Computed properties of TiNb4Ru5 (P4/mmm)

The starting structure is that of NbRu (Pm-3m), with 1/5 of the Nb replaced by Ti in one ordered arrangement.

Method
VASP relaxed the cell in r2SCAN, with PBE PAW potentials (Ti_sv, Nb_sv, Ru_pv), a 450 eV cutoff, Gaussian smearing of 0.1 eV. A copy was also relaxed with PBEsol (VASP) and the machine-learned potential PET-OMat-S.

Computing times, on virtual CPUs of a shared Intel Xeon server
Method | k-points | One run
r2SCAN (VASP) | 10×10×2 | not given
r2SCAN (GPAW) | 10×10×2 | 3.7 min on 8 CPUs
PBEsol (VASP) | 10×10×2 | not given
rSCAN (VASP) | 10×10×2 | not given
PET-OMat-S | n/a | under 1 s on 1 CPU
One run is the wall time to compute the 10-atom cell from scratch, at fixed geometry with those k-points, plus any analysis of its bands, orbitals and charges, which differs between methods.

A machine-learned potential finds that this structure, once disturbed, distorts and gains at least 9 meV per atom. The density of states is a broadened average over interpolated bands, and can be 20% or more from the value at the Fermi level itself.

Properties
Property | r2SCAN | PBEsol | PET-OMat-S
Formation energy (eV/atom) | −0.363 | −0.298 | −0.279
Volume per atom (Å³) | 15.50 | 15.16 | 15.79
Bulk modulus (GPa) | n/a | n/a | 222
Density of states at E_F (states/eV per atom) | 0.99 | 1.01 | n/a

It has no band gap in r2SCAN, and the states at the Fermi level are mainly Ru d and Nb d.

Stability
At 0 K, PET-OMat-S finds it unstable, with imaginary vibration at the zone centre (down to 37i cm⁻¹).

Structure
The crystal is tetragonal (P4/mmm). Its primitive cell in JSON:
{"lattice_angstrom": [[0.0, 3.0611, 0.0], [0.0, 0.0, 3.0611], [16.5414, 0.0, 0.0]], "species": ["Ti", "Nb", "Nb", "Nb", "Nb", "Ru", "Ru", "Ru", "Ru", "Ru"], "fractional": [[0.0, 0.0, 0.5], [0.0, 0.0, 0.6939], [0.0, 0.0, 0.8981], [0.0, 0.0, 0.1019], [0.0, 0.0, 0.3061], [0.5, 0.5, 0.7961], [0.5, 0.5, 0.0], [0.5, 0.5, 0.2039], [0.5, 0.5, 0.4081], [0.5, 0.5, 0.5919]]}